WMo3N4 (P2/m)

WMo3N4 was built from WMo3N4 (P63mc; itself made from MoN by substitution) by rearranging the Mo and W atoms into a pattern of space group P2/m.

The geometry is from PBE (VASP, 520 eV cutoff) under symmetry constraints. Values from the machine-learned potential PET-OMat-S follow a separate relaxation.

Computing times, on virtual CPUs of a shared server
Method | k-points | One run
PBE (VASP) | 7×13×6 | 3.8 min on 1 CPU
rSCAN (VASP) | 7×13×6 | 2.2 min on 8 CPUs
PET-OMat-S | n/a | under 1 s on 1 CPU
One run is the wall time to compute the 8-atom cell from scratch, at fixed geometry with those k-points, plus any analysis of its bands, orbitals and charges, which differs between methods.

A machine-learned potential finds that this structure, once disturbed, distorts and gains at least 6 meV per atom. The density of states is a broadened average over interpolated bands, and can be 20% or more from the value at the Fermi level itself.

The crystal is monoclinic, P2/m (No. 10), with a = 4.950 Å, b = 2.860 Å, c = 5.719 Å, β = 90.0°. Its sites are N 2m (0.669, 0, 0.250), 2n (0.165, 1/2, 0.251); Mo 1a (0, 0, 0), 1h (1/2, 1/2, 1/2), 1e (1/2, 1/2, 0); W 1c (0, 0, 1/2).

At 0 K, PET-OMat-S finds it unstable, with imaginary vibration at the zone centre (down to 95i cm⁻¹).

Formation energy (eV/atom): PBE gives −0.368, PET-OMat-S gives −0.437
Volume per atom (Å³): PBE gives 10.12, PET-OMat-S gives 10.08
Bulk modulus (GPa): PET-OMat-S gives 348
Density of states at E_F (states/eV per atom): PBE gives 0.45

It has no band gap in PBE, and the states at the Fermi level are mainly Mo d.